Relaxed structures: Au2Ag3

Films of Au2Ag3 with (001) faces were cut to different thicknesses. Each has the bulk's composition, and bare surfaces. Indices refer to the conventional cell of the ordered crystal (Immm). On the cubic axes of the simpler crystal in which Ag and Au aren't told apart, (001) is of the type {110}. The in-plane lattice was held at the bulk's, and all atoms relaxed.

Au2Ag3 (Immm), relaxed in PBEsol (VASP):
{"group": "Immm", "cell": {"a": 2.851, "b": 4.09, "c": 14.346}, "sites": [["Ag", "2a", 0, 0, 0], ["Ag", "4i", 0, 0, 0.2002], ["Au", "4i", 0, 0, 0.3995]]}

The (001) surface of Au2Ag3 (Immm), 7.2 Å film, relaxed in r2SCAN (VASP):
5
Lattice="4.1232 0 0 0 2.9055 0 0 0 18.7438" pbc="T T F"
Ag 2.062 1.453 6.559
Au 0 0 7.844
Ag 2.062 1.453 9.372
Au 0 0 10.9
Ag 2.062 1.453 12.185

The (001) surface of Au2Ag3 (Immm), 7.2 Å film, relaxed in PBEsol (VASP):
5
Lattice="4.0895 0 0 0 2.8514 0 0 0 18.7438" pbc="T T F"
Ag 2.045 1.426 6.589
Au 0 0 7.883
Ag 2.045 1.426 9.372
Au 0 0 10.861
Ag 2.045 1.426 12.155

The (001) surface of Au2Ag3 (Immm), 14.3 Å film, relaxed in r2SCAN (VASP):
10
Lattice="4.1232 0 0 0 2.9055 0 0 0 25.9164" pbc="T T F"
Ag 2.062 1.453 6.519
Au 0 0 7.799
Ag 2.062 1.453 9.343
Au 0 0 10.784
Ag 2.062 1.453 12.233
Ag 0 0 13.683
Au 2.062 1.453 15.132
Ag 0 0 16.574
Au 2.062 1.453 18.118
Ag 0 0 19.397

The (001) surface of Au2Ag3 (Immm), 14.3 Å film, relaxed in PBEsol (VASP):
10
Lattice="4.0895 0 0 0 2.8514 0 0 0 25.9164" pbc="T T F"
Ag 2.045 1.426 6.593
Au 0 0 7.869
Ag 2.045 1.426 9.383
Au 0 0 10.806
Ag 2.045 1.426 12.243
Ag 0 0 13.673
Au 2.045 1.426 15.111
Ag 0 0 16.533
Au 2.045 1.426 18.047
Ag 0 0 19.324

The (001) surface of Au2Ag3 (Immm), 21.5 Å film, relaxed in r2SCAN (VASP):
15
Lattice="4.1232 0 0 0 2.9055 0 0 0 33.089" pbc="T T F"
Ag 2.062 1.453 6.497
Au 0 0 7.767
Ag 2.062 1.453 9.308
Au 0 0 10.753
Ag 2.062 1.453 12.192
Ag 0 0 13.642
Au 2.062 1.453 15.083
Ag 0 0 16.545
Au 2.062 1.453 18.006
Ag 0 0 19.448
Ag 2.062 1.453 20.897
Au 0 0 22.336
Ag 2.062 1.453 23.781
Au 0 0 25.322
Ag 2.062 1.453 26.592

The (001) surface of Au2Ag3 (Immm), 21.5 Å film, relaxed in PBEsol (VASP):
15
Lattice="4.0895 0 0 0 2.8514 0 0 0 33.089" pbc="T T F"
Ag 2.045 1.426 6.608
Au 0 0 7.883
Ag 2.045 1.426 9.39
Au 0 0 10.816
Ag 2.045 1.426 12.242
Ag 0 0 13.673
Au 2.045 1.426 15.102
Ag 0 0 16.545
Au 2.045 1.426 17.987
Ag 0 0 19.416
Ag 2.045 1.426 20.847
Au 0 0 22.273
Ag 2.045 1.426 23.699
Au 0 0 25.206
Ag 2.045 1.426 26.481
